Relaxed structures: TaNbC2

Films of TaNbC2 with (101) faces were cut to different thicknesses. Each has the bulk's composition, and bare surfaces. Indices refer to the conventional cell of the ordered crystal (I41/amd). On the cubic axes of the simpler crystal in which Nb and Ta aren't told apart, (101) is of the type {210}. The in-plane lattice was held at the bulk's, and all atoms relaxed.

TaNbC2 (I41/amd), relaxed in PBEsol:
{"group": "I4_1/amd", "origin": 2, "cell": {"a": 4.445, "c": 8.889}, "sites": [["C", "8e", 0, 0.25, 0.1266], ["Nb", "4a", 0, 0.25, 0.875], ["Ta", "4b", 0, 0.25, 0.375]]}

TaNbC2 (I41/amd), relaxed in r2SCAN+SOC:
{"group": "I4_1/amd", "origin": 2, "cell": {"a": 4.472, "c": 8.941}, "sites": [["C", "8e", 0, 0.25, 0.1272], ["Nb", "4a", 0, 0.25, 0.875], ["Ta", "4b", 0, 0.25, 0.375]]}

The (101) surface of TaNbC2 (I41/amd), 4.0 Å film, relaxed in r2SCAN:
8
Lattice="4.4725 0 0 -2.2362 4.9998 0 0 0 15.9819" pbc="T T F"
C 2.236 2.769 6.473
Nb 0 2.722 6.594
C 0 1.021 7.618
Ta 2.236 1.021 7.817
Ta 2.236 3.979 8.165
C 0 3.979 8.364
Nb 0 2.278 9.388
C 2.236 2.231 9.509

The (101) surface of TaNbC2 (I41/amd), 4.0 Å film, relaxed in PBEsol:
8
Lattice="4.4452 0 0 -2.2226 4.9695 0 0 0 15.9819" pbc="T T F"
C 2.223 2.775 6.48
Nb 0 2.733 6.602
C 0 1.019 7.598
Ta 2.223 1.012 7.795
Ta 2.223 3.958 8.187
C 0 3.95 8.384
Nb 0 2.237 9.38
C 2.223 2.195 9.502

The (101) surface of TaNbC2 (I41/amd), 4.0 Å film, relaxed in r2SCAN+SOC:
8
Lattice="4.4716 0 0 -2.2358 4.9986 0 0 0 15.9819" pbc="T T F"
C 2.236 2.767 6.472
Nb 0 2.721 6.594
C 0 1.02 7.619
Ta 2.236 1.021 7.817
Ta 2.236 3.978 8.165
C 0 3.979 8.363
Nb 0 2.278 9.388
C 2.236 2.232 9.51

The (101) surface of TaNbC2 (I41/amd), 8.0 Å film, relaxed in r2SCAN:
16
Lattice="4.4725 0 0 -2.2362 4.9998 0 0 0 19.9578" pbc="T T F"
C 2.236 2.937 6.481
Nb 0 2.91 6.687
C 0 1.057 7.47
Ta 2.236 1.141 7.62
C 0 4.017 8.394
Ta 2.236 4.145 8.397
C 2.236 2.028 9.473
Nb 0 2.066 9.577
Nb 0 4.934 10.381
C 2.236 4.973 10.485
Ta 2.236 2.856 11.561
C 0 2.984 11.563
Ta 0 0.86 12.338
C 2.236 0.944 12.488
Nb 0 4.091 13.27
C 2.236 4.064 13.477

The (101) surface of TaNbC2 (I41/amd), 8.0 Å film, relaxed in PBEsol:
16
Lattice="4.4452 0 0 -2.2226 4.9695 0 0 0 19.9578" pbc="T T F"
C 2.223 2.923 6.497
Nb 0 2.897 6.706
C 0 1.041 7.478
Ta 2.223 1.119 7.623
C 0 3.988 8.42
Ta 2.223 4.098 8.42
C 2.223 2.015 9.474
Nb 0 2.037 9.57
Nb 0 4.921 10.388
C 2.223 4.943 10.483
Ta 2.223 2.86 11.538
C 0 2.971 11.538
Ta 0 0.87 12.335
C 2.223 0.947 12.479
Nb 0 4.061 13.252
C 2.223 4.035 13.461

The (101) surface of TaNbC2 (I41/amd), 8.0 Å film, relaxed in r2SCAN+SOC:
16
Lattice="4.4716 0 0 -2.2358 4.9986 0 0 0 19.9578" pbc="T T F"
C 2.236 2.935 6.481
Nb 0 2.908 6.687
C 0 1.055 7.47
Ta 2.236 1.14 7.621
C 0 4.016 8.394
Ta 2.236 4.143 8.397
C 2.236 2.027 9.474
Nb 0 2.066 9.576
Nb 0 4.933 10.382
C 2.236 4.971 10.484
Ta 2.236 2.856 11.561
C 0 2.983 11.564
Ta 0 0.861 12.337
C 2.236 0.945 12.488
Nb 0 4.091 13.271
C 2.236 4.063 13.477

The (101) surface of TaNbC2 (I41/amd), 11.9 Å film, relaxed in r2SCAN:
24
Lattice="4.4725 0 0 -2.2362 4.9998 0 0 0 23.9336" pbc="T T F"
C 2.236 2.931 6.448
Nb 0 2.909 6.653
C 0 1.052 7.432
Ta 2.236 1.137 7.603
C 0 4.021 8.404
Ta 2.236 4.145 8.364
Nb 0 2.018 9.517
C 2.236 2.048 9.454
Nb 0 4.943 10.427
C 2.236 4.989 10.467
Ta 2.236 2.997 11.434
C 0 2.995 11.508
C 2.236 1.006 12.426
Ta 0 1.004 12.499
C 2.236 4.012 13.466
Nb 0 4.058 13.507
Nb 2.236 1.983 14.417
C 0 1.953 14.479
C 0 4.979 15.529
Ta 2.236 4.856 15.57
Ta 0 2.864 16.33
C 2.236 2.949 16.501
Nb 2.236 1.092 17.28
C 0 1.07 17.486

The (101) surface of TaNbC2 (I41/amd), 11.9 Å film, relaxed in PBEsol:
24
Lattice="4.4452 0 0 -2.2226 4.9695 0 0 0 23.9336" pbc="T T F"
C 2.223 2.918 6.477
Nb 0 2.897 6.684
C 0 1.039 7.454
Ta 2.223 1.115 7.621
C 0 3.991 8.437
Ta 2.223 4.101 8.401
Nb 0 2.003 9.531
C 2.223 2.03 9.469
Nb 0 4.929 10.442
C 2.223 4.963 10.475
Ta 2.223 2.984 11.443
C 0 2.98 11.505
C 2.223 0.997 12.428
Ta 0 0.993 12.491
Nb 0 4.017 13.491
C 2.223 3.984 13.459
Nb 2.223 1.974 14.402
C 0 1.946 14.465
Ta 2.223 4.845 15.532
C 0 4.955 15.497
Ta 0 2.862 16.313
C 2.223 2.938 16.479
Nb 2.223 1.079 17.25
C 0 1.058 17.457

The (101) surface of TaNbC2 (I41/amd), 11.9 Å film, relaxed in r2SCAN+SOC:
24
Lattice="4.4716 0 0 -2.2358 4.9986 0 0 0 23.9336" pbc="T T F"
C 2.236 2.929 6.449
Nb 0 2.907 6.654
C 0 1.049 7.432
Ta 2.236 1.135 7.604
C 0 4.02 8.405
Ta 2.236 4.142 8.365
Nb 0 2.016 9.517
C 2.236 2.047 9.455
Nb 0 4.941 10.427
C 2.236 4.987 10.468
Ta 2.236 2.997 11.435
C 0 2.994 11.508
C 2.236 1.006 12.425
Ta 0 1.003 12.499
C 2.236 4.012 13.466
Nb 0 4.057 13.506
Nb 2.236 1.984 14.416
C 0 1.953 14.478
C 0 4.979 15.529
Ta 2.236 4.856 15.569
Ta 0 2.865 16.33
C 2.236 2.951 16.501
Nb 2.236 1.093 17.28
C 0 1.071 17.484
